Relaxed structures: InP

In InP, one In atom in 16 was replaced by Na or Hf. All runs used one cell of 32 atoms, in which the atoms and the lattice relaxed.

Na substituting for In in InP (F-43m), 1 in 16, spin-polarized, relaxed in r2SCAN (VASP):
{"group": "I-43m", "cell": {"a": 11.846}, "sites": [["In", "6b", 0, 0, 0.5], ["In", "24g", 0.0015, 0.2506, 0.2506], ["Na", "2a", 0, 0, 0], ["P", "8c", 0.1318, 0.1318, 0.1318], ["P", "24g", 0.1239, 0.1239, 0.6258]]}

Na substituting for In in InP (F-43m), 1 in 16, spin-polarized, relaxed in PBEsol (VASP):
{"group": "I-43m", "cell": {"a": 11.793}, "sites": [["In", "6b", 0, 0, 0.5], ["In", "24g", 0.0018, 0.2508, 0.2508], ["Na", "2a", 0, 0, 0], ["P", "8c", 0.1316, 0.1316, 0.1316], ["P", "24g", 0.1238, 0.1238, 0.626]]}

Hf substituting for In in InP (F-43m), 1 in 16, spin-polarized, relaxed in r2SCAN (VASP):
{"group": "I-43m", "cell": {"a": 11.818}, "sites": [["Hf", "2a", 0, 0, 0], ["In", "6b", 0, 0, 0.5], ["In", "24g", 0.0001, 0.2503, 0.2503], ["P", "8c", 0.1229, 0.1229, 0.1229], ["P", "24g", 0.1249, 0.1249, 0.6251]]}

Hf substituting for In in InP (F-43m), 1 in 16, spin-polarized, relaxed in PBEsol (VASP):
{"group": "I-43m", "cell": {"a": 11.763}, "sites": [["Hf", "2a", 0, 0, 0], ["In", "6b", 0, 0, 0.5], ["In", "24g", 0.0001, 0.2503, 0.2503], ["P", "8c", 0.1229, 0.1229, 0.1229], ["P", "24g", 0.1249, 0.1249, 0.6251]]}
